Relaxed structures: GeSb2Se4

The crystal structure of GeSb2Se4 was changed from I-4m2 to R3m or R-3m. The composition was held, and the atoms and the lattice relaxed within each structure's symmetry.

GeSb2Se4 (I-4m2), unstable to distortion according to a learned potential, relaxed in rVV10 (our DFT code):
{"group": "I-4m2", "cell": {"a": 5.799, "c": 11.446}, "sites": [["Ge", "2a", 0, 0, 0], ["Sb", "2b", 0, 0, 0.5], ["Sb", "2d", 0, 0.5, 0.75], ["Se", "4e", 0, 0, 0.2477], ["Se", "4f", 0, 0.5, 0.0054]]}

GeSb2Se4 (I-4m2), unstable to distortion according to a learned potential, relaxed in rev-vdW-DF2 (CP2K):
{"group": "I-4m2", "cell": {"a": 5.762, "c": 11.339}, "sites": [["Ge", "2a", 0, 0, 0], ["Sb", "2b", 0, 0, 0.5], ["Sb", "2d", 0, 0.5, 0.75], ["Se", "4e", 0, 0, 0.2469], ["Se", "4f", 0, 0.5, 0.0068]]}

GeSb2Se4 (R3m), relaxed in rVV10 (our DFT code):
{"group": "R3m", "cell": {"a": 4.087, "c": 39.551}, "sites": [["Ge", "3a", 0, 0, 0.433], ["Sb", "3a", 0, 0, 0.0018], ["Sb", "3a", 0, 0, 0.5709], ["Se", "3a", 0, 0, 0.1324], ["Se", "3a", 0, 0, 0.2879], ["Se", "3a", 0, 0, 0.7094], ["Se", "3a", 0, 0, 0.8646]]}

GeSb2Se4 (R3m), relaxed in rev-vdW-DF2 (CP2K):
{"group": "R3m", "cell": {"a": 4.053, "c": 39.223}, "sites": [["Ge", "3a", 0, 0, 0.5677], ["Sb", "3a", 0, 0, 0.429], ["Sb", "3a", 0, 0, 0.9979], ["Se", "3a", 0, 0, 0.1358], ["Se", "3a", 0, 0, 0.2897], ["Se", "3a", 0, 0, 0.712], ["Se", "3a", 0, 0, 0.8679]]}

GeSb2Se4 (R-3m), relaxed in rVV10 (our DFT code):
{"group": "R-3m", "cell": {"a": 4.096, "c": 37.598}, "sites": [["Ge", "3a", 0, 0, 0], ["Sb", "6c", 0, 0, 0.1347], ["Se", "6c", 0, 0, 0.2927], ["Se", "6c", 0, 0, 0.4257]]}

GeSb2Se4 (R-3m), relaxed in rev-vdW-DF2 (CP2K):
{"group": "R-3m", "cell": {"a": 4.017, "c": 37.815}, "sites": [["Ge", "3a", 0, 0, 0], ["Sb", "6c", 0, 0, 0.1346], ["Se", "6c", 0, 0, 0.2932], ["Se", "6c", 0, 0, 0.4244]]}
